Relaxed structures: InAlO3

In InAlO3, every Al atom was replaced by Sc or Ga. Each began in the structure of InAlO3, and the atoms and the lattice relaxed within its symmetry.

InGaO3 (R3c), held on the lattice of InAlO3, relaxed in PBEsol (VASP):
{"group": "R3c", "cell": {"a": 5.15, "c": 13.337}, "sites": [["Ga", "6a", 0, 0, 0.3537], ["In", "6a", 0, 0, 0.1322], ["O", "18b", 0.0593, 0.3508, 0.4213]]}
